TlPbClI2 (P4/mmm)

TlPbClI2 was derived from CsPbClI2 (P4/mmm; itself made from CsPbI3 by substitution) by replacing Cs by Tl.

Method
The geometry is from PBE (VASP, 450 eV cutoff) under symmetry constraints. Single-point runs followed with G0W0@PBE (ABINIT). Values from the machine-learned potential PET-OMat-S follow a separate relaxation.

Computing times, on virtual CPUs of a shared server
Method | k-points | One run
PBE (VASP) | 4×4×5 | not given
r2SCAN (GPAW) | 4×4×5 | 2.8 min on 2 CPUs
HSE06 (PySCF) | 2×2×3 | not given
G0W0@PBE (ABINIT) | 2×2×2 | not given
PET-OMat-S | n/a | under 1 s on 1 CPU
One run is the wall time to compute the 5-atom cell from scratch, at fixed geometry with those k-points, plus any analysis of its bands, orbitals and charges, which differs between methods.

A machine-learned potential finds that this structure, once disturbed, distorts and gains at least 83 meV per atom. The G0W0@PBE gap is rough, as its k-mesh is coarse. Spin-orbit coupling is left out of the properties listed below, though the crystal holds I, Pb and Tl. The formation energy's elemental references include the I2 molecule.

Structure
The crystal is tetragonal (P4/mmm). Its primitive cell in JSON:
{"lattice_angstrom": [[6.3979, 0.0, 0.0], [0.0, 6.3979, 0.0], [0.0, 0.0, 5.587]], "species": ["Cl", "I", "I", "Tl", "Pb"], "fractional": [[0.0, 0.0, 0.5], [0.0, 0.5, 0.0], [0.5, 0.0, 0.0], [0.5, 0.5, 0.5], [0.0, 0.0, 0.0]]}

Properties
Property | Method and value
Band gap (eV) | PBE gives 1.44, G0W0@PBE gives 2.30
Formation energy (eV/atom) | PBE gives −0.795, PET-OMat-S gives −0.853
Volume per atom (Å³) | PBE gives 45.74, PET-OMat-S gives 45.52
Bulk modulus (GPa) | PBE gives 17, PET-OMat-S gives 17

In PBE the gap is direct; the valence edge is mainly I p and Pb s; the conduction edge is mainly Pb p. Local-orbital PBEsol+D3 in the program SIESTA disagrees on the volume per atom, giving 40.47 Å³.

Stability
At 0 K, PBE finds it unstable, with imaginary vibration at the zone centre (down to 40i cm⁻¹).